Relaxed structures: Cs3MnF7

In Cs3MnF7, one Cs atom in 12 (10-fold site) was replaced by K or Sr. All runs used one cell of 44 atoms, in which the atoms and the lattice relaxed.

Cs3MnF7 (P4/mbm), spin-polarized, relaxed in r2SCAN:
{"group": "P4/mbm", "cell": {"a": 8.333, "c": 6.24}, "sites": [["Cs", "2a", 0, 0, 0], ["Cs", "4h", 0.1911, 0.6911, 0.5], ["F", "2b", 0, 0, 0.5], ["F", "4g", 0.1536, 0.6536, 0], ["F", "8k", 0.1081, 0.3919, 0.2066], ["Mn", "2d", 0, 0.5, 0]]}

Cs3MnF7 (P4/mbm), spin-polarized, relaxed in PBEsol:
{"group": "P4/mbm", "cell": {"a": 8.319, "c": 6.167}, "sites": [["Cs", "2a", 0, 0, 0], ["Cs", "4h", 0.1915, 0.6915, 0.5], ["F", "2b", 0, 0, 0.5], ["F", "4g", 0.1539, 0.6539, 0], ["F", "8k", 0.1081, 0.3919, 0.2094], ["Mn", "2d", 0, 0.5, 0]]}

Cs3MnF7 (P4/mbm), spin-polarized, relaxed in r2SCAN+rVV10:
{"group": "P4/mbm", "cell": {"a": 8.209, "c": 6.2}, "sites": [["Cs", "2a", 0, 0, 0], ["Cs", "4h", 0.1898, 0.6898, 0.5], ["F", "2b", 0, 0, 0.5], ["F", "4g", 0.1557, 0.6557, 0], ["F", "8k", 0.1098, 0.3902, 0.2074], ["Mn", "2d", 0, 0.5, 0]]}

Cs3MnF7 (P4/mbm), spin-polarized, relaxed in PBE0:
{"group": "P4/mbm", "cell": {"a": 8.493, "c": 6.253}, "sites": [["Cs", "2a", 0, 0, 0], ["Cs", "4h", 0.1939, 0.6939, 0.5], ["F", "2b", 0, 0, 0.5], ["F", "4g", 0.1502, 0.6502, 0], ["F", "8k", 0.1054, 0.3946, 0.2058], ["Mn", "2d", 0, 0.5, 0]]}

Cs3MnF7 (P4/mbm), spin-polarized, relaxed in HSE06:
{"group": "P4/mbm", "cell": {"a": 8.499, "c": 6.259}, "sites": [["Cs", "2a", 0, 0, 0], ["Cs", "4h", 0.194, 0.694, 0.5], ["F", "2b", 0, 0, 0.5], ["F", "4g", 0.1501, 0.6501, 0], ["F", "8k", 0.1054, 0.3946, 0.2057], ["Mn", "2d", 0, 0.5, 0]]}

K substituting for Cs (10-fold site) in Cs3MnF7 (P4/mbm), 1 in 12, spin-polarized, relaxed in r2SCAN:
{"group": "Imm2", "cell": {"a": 11.764, "b": 12.364, "c": 11.695}, "sites": [["Cs", "2a", 0, 0, 0.3097], ["Cs", "2a", 0, 0, 0.6902], ["Cs", "2b", 0, 0.5, 0.6909], ["Cs", "4c", 0.1908, 0, 0.001], ["Cs", "4c", 0.1915, 0.5, 0.0019], ["Cs", "8e", 0.2486, 0.2507, 0.2531], ["F", "4c", 0.2356, 0.5, 0.2539], ["F", "4c", 0.2494, 0, 0.2508], ["F", "4d", 0, 0.1473, 0.1112], ["F", "4d", 0, 0.1485, 0.8932], ["F", "4d", 0, 0.2541, 0.6503], ["F", "4d", 0, 0.255, 0.341], ["F", "4d", 0, 0.3564, 0.8947], ["F", "4d", 0, 0.3564, 0.1129], ["F", "8e", 0.1075, 0.3593, 0.4935], ["F", "8e", 0.1083, 0.1501, 0.4963], ["F", "8e", 0.1538, 0.2516, 0.0033], ["K", "2b", 0, 0.5, 0.305], ["Mn", "4d", 0, 0.2522, 0.0035], ["Mn", "4d", 0, 0.2547, 0.4954]]}

K substituting for Cs (10-fold site) in Cs3MnF7 (P4/mbm), 1 in 12, spin-polarized, relaxed in PBEsol:
{"group": "Imm2", "cell": {"a": 11.75, "b": 12.232, "c": 11.679}, "sites": [["Cs", "2a", 0, 0, 0.3092], ["Cs", "2a", 0, 0, 0.6904], ["Cs", "2b", 0, 0.5, 0.6912], ["Cs", "4c", 0.1915, 0.5, 0.0017], ["Cs", "4c", 0.1915, 0, 0.001], ["Cs", "8e", 0.2476, 0.2508, 0.2533], ["F", "4c", 0.2371, 0.5, 0.253], ["F", "4c", 0.2494, 0, 0.2506], ["F", "4d", 0, 0.1457, 0.1109], ["F", "4d", 0, 0.1468, 0.893], ["F", "4d", 0, 0.253, 0.651], ["F", "4d", 0, 0.2552, 0.3411], ["F", "4d", 0, 0.3573, 0.1125], ["F", "4d", 0, 0.3574, 0.8944], ["F", "8e", 0.1076, 0.3599, 0.4946], ["F", "8e", 0.1082, 0.1482, 0.4961], ["F", "8e", 0.154, 0.2514, 0.003], ["K", "2b", 0, 0.5, 0.3043], ["Mn", "4d", 0, 0.2519, 0.0031], ["Mn", "4d", 0, 0.2541, 0.4959]]}

K substituting for Cs (10-fold site) in Cs3MnF7 (P4/mbm), 1 in 12, spin-polarized, relaxed in r2SCAN+rVV10:
{"group": "Imm2", "cell": {"a": 11.591, "b": 12.282, "c": 11.525}, "sites": [["Cs", "2a", 0, 0, 0.3113], ["Cs", "2a", 0, 0, 0.6892], ["Cs", "2b", 0, 0.5, 0.6896], ["Cs", "4c", 0.1888, 0, 0.0013], ["Cs", "4c", 0.1908, 0.5, 0.0022], ["Cs", "8e", 0.2497, 0.2507, 0.2529], ["F", "4c", 0.2361, 0.5, 0.2542], ["F", "4c", 0.2494, 0, 0.2505], ["F", "4d", 0, 0.1472, 0.1131], ["F", "4d", 0, 0.1486, 0.8917], ["F", "4d", 0, 0.2547, 0.3386], ["F", "4d", 0, 0.2549, 0.652], ["F", "4d", 0, 0.357, 0.8933], ["F", "4d", 0, 0.3573, 0.1148], ["F", "8e", 0.1089, 0.3604, 0.4923], ["F", "8e", 0.1099, 0.1501, 0.4966], ["F", "8e", 0.1558, 0.2518, 0.0036], ["K", "2b", 0, 0.5, 0.3067], ["Mn", "4d", 0, 0.2526, 0.0038], ["Mn", "4d", 0, 0.2552, 0.495]]}

K substituting for Cs (10-fold site) in Cs3MnF7 (P4/mbm), 1 in 12, spin-polarized, relaxed in PBE0:
{"group": "Imm2", "cell": {"a": 11.99, "b": 12.398, "c": 11.919}, "sites": [["Cs", "2a", 0, 0, 0.3066], ["Cs", "2a", 0, 0, 0.6925], ["Cs", "2b", 0, 0.5, 0.6937], ["Cs", "4c", 0.1933, 0.5, 0.0015], ["Cs", "4c", 0.1947, 0, 0.0009], ["Cs", "8e", 0.2462, 0.2508, 0.2533], ["F", "4c", 0.2346, 0.5, 0.2528], ["F", "4c", 0.249, 0, 0.2505], ["F", "4d", 0, 0.1471, 0.1082], ["F", "4d", 0, 0.1482, 0.8956], ["F", "4d", 0, 0.252, 0.6475], ["F", "4d", 0, 0.2561, 0.345], ["F", "4d", 0, 0.355, 0.1098], ["F", "4d", 0, 0.3555, 0.8971], ["F", "8e", 0.1051, 0.3578, 0.496], ["F", "8e", 0.1056, 0.1498, 0.4955], ["F", "8e", 0.1504, 0.2512, 0.0028], ["K", "2b", 0, 0.5, 0.3006], ["Mn", "4d", 0, 0.2515, 0.0029], ["Mn", "4d", 0, 0.254, 0.4962]]}

K substituting for Cs (10-fold site) in Cs3MnF7 (P4/mbm), 1 in 12, spin-polarized, relaxed in HSE06:
{"group": "Imm2", "cell": {"a": 11.998, "b": 12.408, "c": 11.926}, "sites": [["Cs", "2a", 0, 0, 0.3065], ["Cs", "2a", 0, 0, 0.6926], ["Cs", "2b", 0, 0.5, 0.6938], ["Cs", "4c", 0.1934, 0.5, 0.0015], ["Cs", "4c", 0.1948, 0, 0.0009], ["Cs", "8e", 0.2462, 0.2508, 0.2534], ["F", "4c", 0.2346, 0.5, 0.2528], ["F", "4c", 0.249, 0, 0.2505], ["F", "4d", 0, 0.1472, 0.1082], ["F", "4d", 0, 0.1483, 0.8957], ["F", "4d", 0, 0.252, 0.6474], ["F", "4d", 0, 0.2561, 0.345], ["F", "4d", 0, 0.355, 0.1099], ["F", "4d", 0, 0.3554, 0.8972], ["F", "8e", 0.1051, 0.3577, 0.4959], ["F", "8e", 0.1055, 0.1499, 0.4955], ["F", "8e", 0.1503, 0.2512, 0.0029], ["K", "2b", 0, 0.5, 0.3006], ["Mn", "4d", 0, 0.2515, 0.0029], ["Mn", "4d", 0, 0.254, 0.4961]]}

Sr substituting for Cs (10-fold site) in Cs3MnF7 (P4/mbm), 1 in 12, spin-polarized, relaxed in r2SCAN:
{"group": "Imm2", "cell": {"a": 11.926, "b": 12.245, "c": 11.607}, "sites": [["Cs", "2a", 0, 0, 0.3143], ["Cs", "2a", 0, 0, 0.6783], ["Cs", "2b", 0, 0.5, 0.6918], ["Cs", "4c", 0.1877, 0, 0.0036], ["Cs", "4c", 0.1905, 0.5, 0.0017], ["Cs", "8e", 0.2466, 0.246, 0.2551], ["F", "4c", 0.1893, 0.5, 0.2621], ["F", "4c", 0.2482, 0, 0.2504], ["F", "4d", 0, 0.1464, 0.1129], ["F", "4d", 0, 0.1475, 0.8926], ["F", "4d", 0, 0.2582, 0.6487], ["F", "4d", 0, 0.2626, 0.3358], ["F", "4d", 0, 0.3572, 0.8951], ["F", "4d", 0, 0.3577, 0.1145], ["F", "8e", 0.1064, 0.375, 0.485], ["F", "8e", 0.1118, 0.1496, 0.4941], ["F", "8e", 0.1517, 0.2513, 0.0042], ["Mn", "4d", 0, 0.2522, 0.0045], ["Mn", "4d", 0, 0.2587, 0.4926], ["Sr", "2b", 0, 0.5, 0.3331]]}

Sr substituting for Cs (10-fold site) in Cs3MnF7 (P4/mbm), 1 in 12, spin-polarized, relaxed in PBEsol:
{"group": "Imm2", "cell": {"a": 11.91, "b": 12.114, "c": 11.599}, "sites": [["Cs", "2a", 0, 0, 0.3137], ["Cs", "2a", 0, 0, 0.6775], ["Cs", "2b", 0, 0.5, 0.6923], ["Cs", "4c", 0.1883, 0, 0.0046], ["Cs", "4c", 0.1887, 0.5, 0.0028], ["Cs", "8e", 0.2438, 0.2451, 0.2564], ["F", "4c", 0.1868, 0.5, 0.2623], ["F", "4c", 0.2479, 0, 0.2509], ["F", "4d", 0, 0.1437, 0.1119], ["F", "4d", 0, 0.1446, 0.8914], ["F", "4d", 0, 0.2568, 0.6488], ["F", "4d", 0, 0.2628, 0.3362], ["F", "4d", 0, 0.3574, 0.1133], ["F", "4d", 0, 0.3575, 0.8939], ["F", "8e", 0.1061, 0.3749, 0.4863], ["F", "8e", 0.1113, 0.1478, 0.4935], ["F", "8e", 0.1523, 0.2502, 0.003], ["Mn", "4d", 0, 0.2509, 0.0031], ["Mn", "4d", 0, 0.2579, 0.4931], ["Sr", "2b", 0, 0.5, 0.3355]]}

Sr substituting for Cs (10-fold site) in Cs3MnF7 (P4/mbm), 1 in 12, spin-polarized, relaxed in r2SCAN+rVV10:
{"group": "Imm2", "cell": {"a": 11.739, "b": 12.172, "c": 11.428}, "sites": [["Cs", "2a", 0, 0, 0.3153], ["Cs", "2a", 0, 0, 0.6798], ["Cs", "2b", 0, 0.5, 0.6899], ["Cs", "4c", 0.1855, 0, 0.0028], ["Cs", "4c", 0.1912, 0.5, 0.0009], ["Cs", "8e", 0.2495, 0.2464, 0.255], ["F", "4c", 0.1945, 0.5, 0.2612], ["F", "4c", 0.2481, 0, 0.2493], ["F", "4d", 0, 0.1474, 0.1154], ["F", "4d", 0, 0.1491, 0.8918], ["F", "4d", 0, 0.2588, 0.6508], ["F", "4d", 0, 0.2614, 0.3334], ["F", "4d", 0, 0.3589, 0.8945], ["F", "4d", 0, 0.3605, 0.1176], ["F", "8e", 0.1081, 0.375, 0.4834], ["F", "8e", 0.1134, 0.1494, 0.495], ["F", "8e", 0.1538, 0.2525, 0.0055], ["Mn", "4d", 0, 0.2538, 0.0058], ["Mn", "4d", 0, 0.2588, 0.4922], ["Sr", "2b", 0, 0.5, 0.3278]]}

Sr substituting for Cs (10-fold site) in Cs3MnF7 (P4/mbm), 1 in 12, spin-polarized, relaxed in PBE0:
{"group": "Imm2", "cell": {"a": 12.167, "b": 12.272, "c": 11.861}, "sites": [["Cs", "2a", 0, 0, 0.3124], ["Cs", "2a", 0, 0, 0.6767], ["Cs", "2b", 0, 0.5, 0.6954], ["Cs", "4c", 0.1897, 0.5, 0.0036], ["Cs", "4c", 0.1912, 0, 0.0059], ["Cs", "8e", 0.2411, 0.2452, 0.2568], ["F", "4c", 0.1814, 0.5, 0.2633], ["F", "4c", 0.2473, 0, 0.2521], ["F", "4d", 0, 0.144, 0.1075], ["F", "4d", 0, 0.1448, 0.8929], ["F", "4d", 0, 0.2566, 0.6454], ["F", "4d", 0, 0.2647, 0.3402], ["F", "4d", 0, 0.3533, 0.1085], ["F", "4d", 0, 0.3545, 0.8955], ["F", "8e", 0.1039, 0.3747, 0.488], ["F", "8e", 0.1092, 0.1493, 0.4927], ["F", "8e", 0.1483, 0.2489, 0.0013], ["Mn", "4d", 0, 0.2493, 0.0014], ["Mn", "4d", 0, 0.2585, 0.4935], ["Sr", "2b", 0, 0.5, 0.3407]]}

Sr substituting for Cs (10-fold site) in Cs3MnF7 (P4/mbm), 1 in 12, spin-polarized, relaxed in HSE06:
{"group": "Imm2", "cell": {"a": 12.171, "b": 12.288, "c": 11.867}, "sites": [["Cs", "2a", 0, 0, 0.3123], ["Cs", "2a", 0, 0, 0.677], ["Cs", "2b", 0, 0.5, 0.6954], ["Cs", "4c", 0.1897, 0.5, 0.0037], ["Cs", "4c", 0.1914, 0, 0.0059], ["Cs", "8e", 0.2411, 0.2452, 0.2567], ["F", "4c", 0.1812, 0.5, 0.2634], ["F", "4c", 0.2475, 0, 0.252], ["F", "4d", 0, 0.1439, 0.1073], ["F", "4d", 0, 0.1449, 0.8928], ["F", "4d", 0, 0.2567, 0.6454], ["F", "4d", 0, 0.264, 0.3403], ["F", "4d", 0, 0.353, 0.1086], ["F", "4d", 0, 0.3544, 0.8956], ["F", "8e", 0.104, 0.3744, 0.4878], ["F", "8e", 0.1092, 0.1492, 0.493], ["F", "8e", 0.1483, 0.2489, 0.0012], ["Mn", "4d", 0, 0.2493, 0.0013], ["Mn", "4d", 0, 0.2582, 0.4935], ["Sr", "2b", 0, 0.5, 0.341]]}
